Relaxed structures: MoS2

A uniaxial stress strained a sheet of MoS2 in its plane, at right angles to a shortest lattice vector. Positive strain is tensile. The atoms and the rest of the lattice relaxed, so that the only stress is the imposed one.

A sheet of MoS2, -1.6% uniaxial strain in its plane, at right angles to a shortest lattice vector, relaxed in PBE (GPAW):
3
Lattice="0 3.1962 0 -2.7127 -1.5981 0 0 0 16.1259" pbc="T T F"
S -0.902 1.598 6.493
Mo -0.004 0 8.063
S -0.902 1.598 9.633

A sheet of MoS2, -1.6% uniaxial strain in its plane, at right angles to a shortest lattice vector, relaxed in LDA (CP2K):
3
Lattice="0 3.1428 0 -2.6651 -1.5714 0 0 0 16.1259" pbc="T T F"
S -0.886 1.571 6.497
Mo -0.005 0 8.063
S -0.886 1.571 9.628

A sheet of MoS2, -0.8% uniaxial strain in its plane, at right angles to a shortest lattice vector, relaxed in PBE (GPAW):
3
Lattice="0 3.1895 0 -2.7348 -1.5947 0 0 0 16.1259" pbc="T T F"
S -0.911 1.595 6.496
Mo -0.002 0 8.063
S -0.911 1.595 9.629

A sheet of MoS2, -0.8% uniaxial strain in its plane, at right angles to a shortest lattice vector, relaxed in LDA (CP2K):
3
Lattice="0 3.1363 0 -2.6867 -1.5681 0 0 0 16.1259" pbc="T T F"
S -0.894 1.568 6.501
Mo -0.002 0 8.063
S -0.894 1.568 9.625

A sheet of MoS2, +0.8% uniaxial strain in its plane, at right angles to a shortest lattice vector, relaxed in PBE (GPAW):
3
Lattice="0 3.177 0 -2.7789 -1.5885 0 0 0 16.1259" pbc="T T F"
S -0.927 1.588 6.502
Mo -2.777 1.588 8.063
S -0.927 1.588 9.623

A sheet of MoS2, +0.8% uniaxial strain in its plane, at right angles to a shortest lattice vector, relaxed in LDA (CP2K):
3
Lattice="0 3.1243 0 -2.7301 -1.5622 0 0 0 16.1259" pbc="T T F"
S -0.911 1.562 6.507
Mo -2.728 1.562 8.063
S -0.911 1.562 9.618

A sheet of MoS2, +1.6% uniaxial strain in its plane, at right angles to a shortest lattice vector, relaxed in PBE (GPAW):
3
Lattice="0 3.1711 0 -2.801 -1.5856 0 0 0 16.1259" pbc="T T F"
S -0.936 1.586 6.506
Mo -2.797 1.586 8.063
S -0.936 1.586 9.62

A sheet of MoS2, +1.6% uniaxial strain in its plane, at right angles to a shortest lattice vector, relaxed in r2SCAN (GPAW):
3
Lattice="0 3.1708 0 -2.8012 -1.5854 0 0 0 16.1259" pbc="T T F"
S -0.935 1.585 6.516
Mo -2.798 1.585 8.063
S -0.935 1.585 9.609

A sheet of MoS2, +1.6% uniaxial strain in its plane, at right angles to a shortest lattice vector, relaxed in LDA (CP2K):
3
Lattice="0 3.1187 0 -2.7517 -1.5594 0 0 0 16.1259" pbc="T T F"
S -0.919 1.559 6.511
Mo -2.748 1.559 8.063
S -0.919 1.559 9.615

A sheet of MoS2, +1.6% uniaxial strain in its plane, at right angles to a shortest lattice vector, other dimensions held, relaxed in PBE (GPAW):
3
Lattice="0 3.1833 0 -2.801 -1.5917 0 0 0 16.1259" pbc="T T F"
S -0.935 1.592 6.507
Mo -2.798 1.592 8.063
S -0.935 1.592 9.618

A sheet of MoS2, +1.6% uniaxial strain in its plane, at right angles to a shortest lattice vector, other dimensions held, relaxed in LDA (CP2K):
3
Lattice="0 3.1274 0 -2.7517 -1.5637 0 0 0 16.1259" pbc="T T F"
S -0.919 1.564 6.512
Mo -2.748 1.564 8.063
S -0.919 1.564 9.613
